Relaxed structures: Ti3Ir

In Ti3Ir, one Ti atom in 24 was replaced by Sc, W or Bi. All runs used one cell of 32 atoms, in which the atoms and the lattice relaxed.

Sc substituting for Ti in Ti3Ir (Pm-3n), 1 in 24, relaxed in r2SCAN (VASP):
{"group": "I-4m2", "cell": {"a": 9.978, "c": 10.135}, "sites": [["Ir", "8i", 0, 0.2476, 0.8774], ["Ir", "8i", 0, 0.2493, 0.3747], ["Sc", "2d", 0, 0.5, 0.75], ["Ti", "2a", 0, 0, 0], ["Ti", "2b", 0, 0, 0.5], ["Ti", "2c", 0, 0.5, 0.25], ["Ti", "4e", 0, 0, 0.2504], ["Ti", "4f", 0, 0.5, 0.0056], ["Ti", "16j", 0.1251, 0.2485, 0.1255], ["Ti", "16j", 0.1253, 0.2456, 0.6242]]}

Sc substituting for Ti in Ti3Ir (Pm-3n), 1 in 24, relaxed in PBEsol (VASP):
{"group": "I-4m2", "cell": {"a": 9.899, "c": 9.996}, "sites": [["Ir", "8i", 0, 0.2477, 0.8771], ["Ir", "8i", 0, 0.2493, 0.3749], ["Sc", "2d", 0, 0.5, 0.75], ["Ti", "2a", 0, 0, 0], ["Ti", "2b", 0, 0, 0.5], ["Ti", "2c", 0, 0.5, 0.25], ["Ti", "4e", 0, 0, 0.2512], ["Ti", "4f", 0, 0.5, 0.007], ["Ti", "16j", 0.1251, 0.249, 0.1257], ["Ti", "16j", 0.1255, 0.2469, 0.624]]}

W substituting for Ti in Ti3Ir (Pm-3n), 1 in 24, relaxed in r2SCAN (VASP):
{"group": "I-4m2", "cell": {"a": 10.021, "c": 9.937}, "sites": [["Ir", "8i", 0, 0.2491, 0.8734], ["Ir", "8i", 0, 0.2508, 0.3752], ["Ti", "2a", 0, 0, 0], ["Ti", "2b", 0, 0, 0.5], ["Ti", "2c", 0, 0.5, 0.25], ["Ti", "4e", 0, 0, 0.2494], ["Ti", "4f", 0, 0.5, 0.5032], ["Ti", "16j", 0.1248, 0.2496, 0.1245], ["Ti", "16j", 0.1251, 0.2504, 0.6253], ["W", "2d", 0, 0.5, 0.75]]}

W substituting for Ti in Ti3Ir (Pm-3n), 1 in 24, relaxed in PBEsol (VASP):
{"group": "I-4m2", "cell": {"a": 9.901, "c": 9.898}, "sites": [["Ir", "8i", 0, 0.2495, 0.8742], ["Ir", "8i", 0, 0.2503, 0.3747], ["Ti", "2a", 0, 0, 0], ["Ti", "2b", 0, 0, 0.5], ["Ti", "2c", 0, 0.5, 0.25], ["Ti", "4e", 0, 0, 0.2493], ["Ti", "4f", 0, 0.5, 0.5017], ["Ti", "16j", 0.1246, 0.2507, 0.6251], ["Ti", "16j", 0.1249, 0.2495, 0.1245], ["W", "2d", 0, 0.5, 0.75]]}

Bi substituting for Ti in Ti3Ir (Pm-3n), 1 in 24, relaxed in r2SCAN (VASP):
{"group": "I-4m2", "cell": {"a": 9.983, "c": 10.187}, "sites": [["Bi", "2d", 0, 0.5, 0.75], ["Ir", "8i", 0, 0.241, 0.8789], ["Ir", "8i", 0, 0.25, 0.376], ["Ti", "2a", 0, 0, 0], ["Ti", "2b", 0, 0, 0.5], ["Ti", "2c", 0, 0.5, 0.25], ["Ti", "4e", 0, 0, 0.253], ["Ti", "4f", 0, 0.5, 0.0115], ["Ti", "16j", 0.1246, 0.2503, 0.1261], ["Ti", "16j", 0.1268, 0.2454, 0.6227]]}

Bi substituting for Ti in Ti3Ir (Pm-3n), 1 in 24, relaxed in PBEsol (VASP):
{"group": "I-4m2", "cell": {"a": 9.9, "c": 10.071}, "sites": [["Bi", "2d", 0, 0.5, 0.75], ["Ir", "8i", 0, 0.2413, 0.8786], ["Ir", "8i", 0, 0.2499, 0.3758], ["Ti", "2a", 0, 0, 0], ["Ti", "2b", 0, 0, 0.5], ["Ti", "2c", 0, 0.5, 0.25], ["Ti", "4e", 0, 0, 0.2534], ["Ti", "4f", 0, 0.5, 0.0123], ["Ti", "16j", 0.1246, 0.2498, 0.1264], ["Ti", "16j", 0.1268, 0.2461, 0.6225]]}
